Relaxed structures: BaO2

The amount of Cl in BaO2 was varied, by putting it in place of one O atom in cells of 24, 15 and 6 atoms. In each cell the atoms and the lattice relaxed.

Cl substituting for O in BaO2 (I4/mmm), 6.25% Cl, spin-polarized, relaxed in PBE (Quantum ESPRESSO):
24
Lattice="3.2021 4.2583 -5.3531 -3.338 -4.2079 -5.3973 -3.4107 9.5267 -0.0774" pbc="T T T"
Ba -4.478 6.897 -8.29
O -0.488 1.302 -8.185
O -0.303 -0.091 -8.06
Ba -3.075 2.416 -8.103
O -1.151 4.281 -8.085
O -2.376 5.163 -8.066
O -2.471 -1.47 -6.192
O -1.576 11.394 -5.58
O -2.548 1.952 -5.46
Ba 2.745 4.528 -5.494
O -4.889 7.273 -5.543
Ba -4.628 0.314 -5.442
Ba -0.541 0.423 -5.366
Ba -1.464 4.406 -5.389
O 0.745 6.191 -5.394
O -0.453 7.095 -5.412
O 0.818 2.719 -4.786
Cl -4.721 4.02 -4.686
Ba -4.362 6.879 -2.869
O -3.099 9.252 -2.843
O -1.169 0.036 -2.736
Ba -2.983 2.305 -2.715
O -1.101 4.29 -2.714
O -2.192 5.32 -2.563

Cl substituting for O in BaO2 (I4/mmm), 10% Cl, spin-polarized, relaxed in PBE (Quantum ESPRESSO):
{"group": "I4", "cell": {"a": 8.553, "c": 7.974}, "sites": [["Ba", "2a", 0, 0, 0.0491], ["Ba", "8c", 0.1045, 0.3043, 0.4558], ["Cl", "2a", 0, 0, 0.67], ["O", "2a", 0, 0, 0.3574], ["O", "8c", 0.0995, 0.2976, 0.9187], ["O", "8c", 0.1049, 0.3131, 0.1064]]}

Cl substituting for O in BaO2 (I4/mmm), 10% Cl, spin-polarized, relaxed in r2SCAN+rVV10 (VASP):
{"group": "I4", "cell": {"a": 8.455, "c": 7.616}, "sites": [["Ba", "2a", 0, 0, 0.0448], ["Ba", "8c", 0.1057, 0.3088, 0.4656], ["Cl", "2a", 0, 0, 0.665], ["O", "2a", 0, 0, 0.3613], ["O", "8c", 0.102, 0.2968, 0.9098], ["O", "8c", 0.1051, 0.3107, 0.1068]]}

Cl substituting for O in BaO2 (I4/mmm), 25% Cl, spin-polarized, relaxed in PBE (Quantum ESPRESSO):
6
Lattice="-4.5178 3.5368 2.3292 4.5178 -3.5368 2.3292 3.1615 4.0383 0" pbc="T T T"
Ba 4.392 -3.439 2.329
O 5.393 -0.965 2.329
O 0.786 -0.615 2.329
Ba 3.218 0.737 2.329
Cl -2.015 1.578 2.329
O -2.514 5.225 2.329
